Relaxed structures: MnFeRh4Al2

In MnFeRh4Al2, one Rh atom in 16 was replaced by Zn or Ag. All runs used one cell of 32 atoms, in which the atoms and the lattice relaxed.

Zn substituting for Rh in MnFeRh4Al2 (P4/mmm), 1 in 16, spin-polarized, relaxed in r2SCAN:
32
Lattice="-4.24 4.2357 -5.9949 -4.24 -4.2357 5.9949 -4.24 4.2357 5.9949" pbc="T T T"
Al -4.24 4.192 -2.967
Rh -4.24 2.118 -1.523
Rh -6.365 4.233 -1.521
Mn -8.48 0.01 0.006
Al -6.316 2.118 -0.032
Al -2.164 2.118 -0.032
Mn -8.48 4.226 0.006
Al -6.36 6.354 0.002
Rh -6.374 0.023 1.531
Rh -2.106 0.023 1.531
Zn -8.48 2.118 1.519
Rh -4.24 2.118 1.526
Rh -6.374 4.212 1.531
Rh -8.48 6.354 1.523
Al -4.24 0 2.999
Fe -6.361 2.118 2.997
Fe -2.12 2.118 2.997
Al -4.24 4.236 2.999
Al -8.48 4.279 3.028
Rh -8.48 2.118 4.426
Rh -4.24 -2.118 4.481
Rh -6.355 -0.002 4.474
Rh -4.24 2.118 4.473
Rh -10.605 4.238 4.474
Rh -6.355 4.238 4.474
Mn -8.48 0.011 5.998
Al -6.36 2.118 5.997
Mn -8.48 4.224 5.998
Rh -6.346 -0.023 7.526
Rh -8.48 2.118 7.517
Fe -10.589 2.118 8.981
Fe -6.371 2.118 8.981

Zn substituting for Rh in MnFeRh4Al2 (P4/mmm), 1 in 16, spin-polarized, relaxed in PBEsol:
32
Lattice="-4.2145 4.2121 -5.9555 -4.2145 -4.2121 5.9555 -4.2145 4.2121 5.9555" pbc="T T T"
Al -4.214 4.171 -2.95
Rh -4.214 2.106 -1.507
Rh -6.328 4.211 -1.505
Mn -8.429 0.013 0.008
Al -6.282 2.106 -0.029
Al -2.147 2.106 -0.029
Mn -8.429 4.199 0.008
Rh -6.335 0.023 1.513
Rh -2.094 0.023 1.513
Zn -8.429 2.106 1.508
Rh -4.214 2.106 1.511
Rh -6.335 4.189 1.513
Rh -8.429 6.318 1.505
Al -4.214 0.001 2.979
Fe -10.534 2.106 2.976
Fe -6.324 2.106 2.976
Al -4.214 4.211 2.979
Al -8.429 4.254 3.006
Rh -8.429 2.106 4.407
Rh -4.214 -2.106 4.458
Rh -6.316 -0.001 4.451
Rh -4.214 2.106 4.452
Rh -10.542 4.214 4.451
Rh -6.316 4.213 4.451
Mn -8.429 0.01 5.958
Al -10.535 2.106 5.957
Al -6.323 2.106 5.957
Mn -8.429 4.202 5.958
Rh -6.308 -0.023 7.468
Rh -8.429 2.106 7.461
Fe -10.525 2.106 8.921
Fe -6.333 2.106 8.921

Ag substituting for Rh in MnFeRh4Al2 (P4/mmm), 1 in 16, spin-polarized, relaxed in r2SCAN:
32
Lattice="-4.2523 4.2479 -6.0088 -4.2523 -4.2479 6.0088 -4.2523 4.2479 6.0088" pbc="T T T"
Al -4.252 4.199 -2.969
Rh -4.252 2.124 -1.527
Rh -6.38 4.246 -1.526
Al -6.322 2.124 -0.039
Al -2.183 2.124 -0.039
Rh -6.379 0.01 1.535
Rh -2.125 0.01 1.535
Ag -8.505 2.124 1.507
Rh -4.252 2.124 1.53
Rh -6.379 4.238 1.535
Rh -8.505 6.372 1.531
Al -4.252 -0.008 3.001
Fe -6.347 2.124 3.028
Fe -2.158 2.124 3.028
Al -8.505 4.296 3.04
Rh -4.252 -2.124 4.48
Rh -6.377 -0.002 4.483
Rh -8.505 2.124 4.459
Rh -4.252 2.124 4.479
Rh -10.632 4.25 4.483
Rh -6.377 4.25 4.483
Mn -8.505 0.01 6.013
Mn -4.252 0.029 5.991
Al -10.624 2.124 6.015
Al -6.385 2.124 6.015
Mn -8.505 4.238 6.013
Mn -4.252 4.219 5.991
Rh -6.377 -0.01 7.544
Rh -8.505 2.124 7.535
Al -8.505 0.008 9.01
Fe -10.623 2.124 9.006
Fe -6.387 2.124 9.006

Ag substituting for Rh in MnFeRh4Al2 (P4/mmm), 1 in 16, spin-polarized, relaxed in PBEsol:
32
Lattice="-4.2256 4.2219 -5.9675 -4.2256 -4.2219 5.9675 -4.2256 4.2219 5.9675" pbc="T T T"
Al -4.226 4.185 -2.956
Rh -4.226 2.111 -1.511
Rh -6.34 4.218 -1.507
Al -6.294 2.111 -0.029
Al -2.157 2.111 -0.029
Rh -6.334 0.006 1.519
Rh -2.118 0.006 1.519
Ag -8.451 2.111 1.49
Rh -4.226 2.111 1.512
Rh -6.334 4.216 1.519
Rh -8.451 6.333 1.516
Al -4.226 -0.006 2.981
Fe -6.315 2.111 3.002
Fe -2.136 2.111 3.002
Al -8.451 4.259 3.012
Rh -4.226 -2.111 4.446
Rh -8.451 2.111 4.443
Rh -6.337 -0.004 4.461
Rh -4.226 2.111 4.457
Rh -10.566 4.226 4.461
Rh -6.337 4.226 4.461
Mn -8.451 0.007 5.97
Mn -4.226 0.023 5.953
Al -10.558 2.111 5.974
Al -6.344 2.111 5.974
Mn -8.451 4.215 5.97
Mn -4.226 4.199 5.953
Rh -6.343 -0.006 7.486
Rh -8.451 2.111 7.472
Al -8.451 0.006 8.949
Fe -10.553 2.111 8.941
Fe -6.35 2.111 8.941
